Relaxed structures: NaLiS2

In NaLiS2, every Na atom was replaced by K or Rb. Each began in the structure of NaLiS2, and the atoms and the lattice relaxed within its symmetry.

KLiS2 (P3m1), unstable to distortion according to a learned potential, relaxed in PBEsol (VASP):
{"group": "P3m1", "cell": {"a": 4.578, "c": 10.372}, "sites": [["K", "1a", 0, 0, 0.5025], ["K", "1b", "1/3", "2/3", 0.2219], ["Li", "1a", 0, 0, 0.998], ["Li", "1c", "2/3", "1/3", 0.7772], ["S", "1b", "1/3", "2/3", 0.6742], ["S", "1b", "1/3", "2/3", 0.8799], ["S", "1c", "2/3", "1/3", 0.1188], ["S", "1c", "2/3", "1/3", 0.3274]]}

RbLiS2 (P3m1), unstable to distortion according to a learned potential, relaxed in PBEsol (VASP):
{"group": "P3m1", "cell": {"a": 4.779, "c": 10.537}, "sites": [["Li", "1a", 0, 0, 0.9988], ["Li", "1c", "2/3", "1/3", 0.7915], ["Rb", "1a", 0, 0, 0.5028], ["Rb", "1b", "1/3", "2/3", 0.2146], ["S", "1b", "1/3", "2/3", 0.6793], ["S", "1b", "1/3", "2/3", 0.8813], ["S", "1c", "2/3", "1/3", 0.1133], ["S", "1c", "2/3", "1/3", 0.3183]]}
